Relaxed structures: TaTiIr10

Biaxial strain was applied to TaTiIr10 in the (001) plane. Positive strain is tensile. Indices refer to the conventional cell of the ordered crystal (Pmmm). The atoms and the rest of the lattice relaxed, so that the only stress is the imposed one.

TaTiIr10 (Pmmm), relaxed in r2SCAN (VASP):
{"group": "Pmmm", "cell": {"a": 3.869, "b": 3.876, "c": 11.644}, "sites": [["Ir", "1f", 0.5, 0.5, 0], ["Ir", "1g", 0, 0.5, 0.5], ["Ir", "2q", 0, 0, 0.3391], ["Ir", "2r", 0, 0.5, 0.1688], ["Ir", "2s", 0.5, 0, 0.1647], ["Ir", "2t", 0.5, 0.5, 0.3322], ["Ta", "1a", 0, 0, 0], ["Ti", "1d", 0.5, 0, 0.5]]}

TaTiIr10 (Pmmm), relaxed in PBEsol (GPAW):
{"group": "Pmmm", "cell": {"a": 3.847, "b": 3.848, "c": 11.573}, "sites": [["Ir", "1f", 0.5, 0.5, 0], ["Ir", "1g", 0, 0.5, 0.5], ["Ir", "2q", 0, 0, 0.3386], ["Ir", "2r", 0, 0.5, 0.169], ["Ir", "2s", 0.5, 0, 0.1654], ["Ir", "2t", 0.5, 0.5, 0.3325], ["Ta", "1a", 0, 0, 0], ["Ti", "1d", 0.5, 0, 0.5]]}

TaTiIr10 (Pmmm), -2% biaxial strain in the (001) plane, relaxed in r2SCAN (VASP):
{"group": "Pmmm", "cell": {"a": 3.792, "b": 3.798, "c": 11.849}, "sites": [["Ir", "1f", 0.5, 0.5, 0], ["Ir", "1g", 0, 0.5, 0.5], ["Ir", "2q", 0, 0, 0.3394], ["Ir", "2r", 0, 0.5, 0.1694], ["Ir", "2s", 0.5, 0, 0.1646], ["Ir", "2t", 0.5, 0.5, 0.3317], ["Ta", "1a", 0, 0, 0], ["Ti", "1d", 0.5, 0, 0.5]]}

TaTiIr10 (Pmmm), -2% biaxial strain in the (001) plane, relaxed in PBEsol (GPAW):
{"group": "Pmmm", "cell": {"a": 3.77, "b": 3.771, "c": 11.775}, "sites": [["Ir", "1f", 0.5, 0.5, 0], ["Ir", "1g", 0, 0.5, 0.5], ["Ir", "2q", 0, 0, 0.3389], ["Ir", "2r", 0, 0.5, 0.1695], ["Ir", "2s", 0.5, 0, 0.1653], ["Ir", "2t", 0.5, 0.5, 0.3321], ["Ta", "1a", 0, 0, 0], ["Ti", "1d", 0.5, 0, 0.5]]}

TaTiIr10 (Pmmm), -1% biaxial strain in the (001) plane, relaxed in r2SCAN (VASP):
{"group": "Pmmm", "cell": {"a": 3.831, "b": 3.837, "c": 11.745}, "sites": [["Ir", "1f", 0.5, 0.5, 0], ["Ir", "1g", 0, 0.5, 0.5], ["Ir", "2q", 0, 0, 0.3392], ["Ir", "2r", 0, 0.5, 0.1691], ["Ir", "2s", 0.5, 0, 0.1647], ["Ir", "2t", 0.5, 0.5, 0.3319], ["Ta", "1a", 0, 0, 0], ["Ti", "1d", 0.5, 0, 0.5]]}

TaTiIr10 (Pmmm), -1% biaxial strain in the (001) plane, relaxed in PBEsol (GPAW):
{"group": "Pmmm", "cell": {"a": 3.809, "b": 3.81, "c": 11.673}, "sites": [["Ir", "1f", 0.5, 0.5, 0], ["Ir", "1g", 0, 0.5, 0.5], ["Ir", "2q", 0, 0, 0.3387], ["Ir", "2r", 0, 0.5, 0.1692], ["Ir", "2s", 0.5, 0, 0.1654], ["Ir", "2t", 0.5, 0.5, 0.3323], ["Ta", "1a", 0, 0, 0], ["Ti", "1d", 0.5, 0, 0.5]]}

TaTiIr10 (Pmmm), +1% biaxial strain in the (001) plane, relaxed in r2SCAN (VASP):
{"group": "Pmmm", "cell": {"a": 3.908, "b": 3.914, "c": 11.541}, "sites": [["Ir", "1f", 0.5, 0.5, 0], ["Ir", "1g", 0, 0.5, 0.5], ["Ir", "2q", 0, 0, 0.3391], ["Ir", "2r", 0, 0.5, 0.1687], ["Ir", "2s", 0.5, 0, 0.1647], ["Ir", "2t", 0.5, 0.5, 0.3324], ["Ta", "1a", 0, 0, 0], ["Ti", "1d", 0.5, 0, 0.5]]}

TaTiIr10 (Pmmm), +1% biaxial strain in the (001) plane, relaxed in PBEsol (GPAW):
{"group": "Pmmm", "cell": {"a": 3.886, "b": 3.887, "c": 11.473}, "sites": [["Ir", "1f", 0.5, 0.5, 0], ["Ir", "1g", 0, 0.5, 0.5], ["Ir", "2q", 0, 0, 0.3385], ["Ir", "2r", 0, 0.5, 0.1688], ["Ir", "2s", 0.5, 0, 0.1655], ["Ir", "2t", 0.5, 0.5, 0.3327], ["Ta", "1a", 0, 0, 0], ["Ti", "1d", 0.5, 0, 0.5]]}

TaTiIr10 (Pmmm), +2% biaxial strain in the (001) plane, relaxed in r2SCAN (VASP):
{"group": "Pmmm", "cell": {"a": 3.947, "b": 3.953, "c": 11.444}, "sites": [["Ir", "1f", 0.5, 0.5, 0], ["Ir", "1g", 0, 0.5, 0.5], ["Ir", "2q", 0, 0, 0.3391], ["Ir", "2r", 0, 0.5, 0.1685], ["Ir", "2s", 0.5, 0, 0.1647], ["Ir", "2t", 0.5, 0.5, 0.3325], ["Ta", "1a", 0, 0, 0], ["Ti", "1d", 0.5, 0, 0.5]]}

TaTiIr10 (Pmmm), +2% biaxial strain in the (001) plane, relaxed in PBEsol (GPAW):
{"group": "Pmmm", "cell": {"a": 3.924, "b": 3.925, "c": 11.377}, "sites": [["Ir", "1f", 0.5, 0.5, 0], ["Ir", "1g", 0, 0.5, 0.5], ["Ir", "2q", 0, 0, 0.3385], ["Ir", "2r", 0, 0.5, 0.1687], ["Ir", "2s", 0.5, 0, 0.1655], ["Ir", "2t", 0.5, 0.5, 0.3329], ["Ta", "1a", 0, 0, 0], ["Ti", "1d", 0.5, 0, 0.5]]}

TaTiIr10 (Pmmm), +2% biaxial strain in the (001) plane, other dimensions held, relaxed in r2SCAN (VASP):
{"group": "Pmmm", "cell": {"a": 3.947, "b": 3.953, "c": 11.643}, "sites": [["Ir", "1f", 0.5, 0.5, 0], ["Ir", "1g", 0, 0.5, 0.5], ["Ir", "2q", 0, 0, 0.3393], ["Ir", "2r", 0, 0.5, 0.1686], ["Ir", "2s", 0.5, 0, 0.1642], ["Ir", "2t", 0.5, 0.5, 0.3318], ["Ta", "1a", 0, 0, 0], ["Ti", "1d", 0.5, 0, 0.5]]}

TaTiIr10 (Pmmm), +2% biaxial strain in the (001) plane, other dimensions held, relaxed in PBEsol (GPAW):
{"group": "Pmmm", "cell": {"a": 3.924, "b": 3.925, "c": 11.573}, "sites": [["Ir", "1f", 0.5, 0.5, 0], ["Ir", "1g", 0, 0.5, 0.5], ["Ir", "2q", 0, 0, 0.3386], ["Ir", "2r", 0, 0.5, 0.1688], ["Ir", "2s", 0.5, 0, 0.1651], ["Ir", "2t", 0.5, 0.5, 0.3322], ["Ta", "1a", 0, 0, 0], ["Ti", "1d", 0.5, 0, 0.5]]}
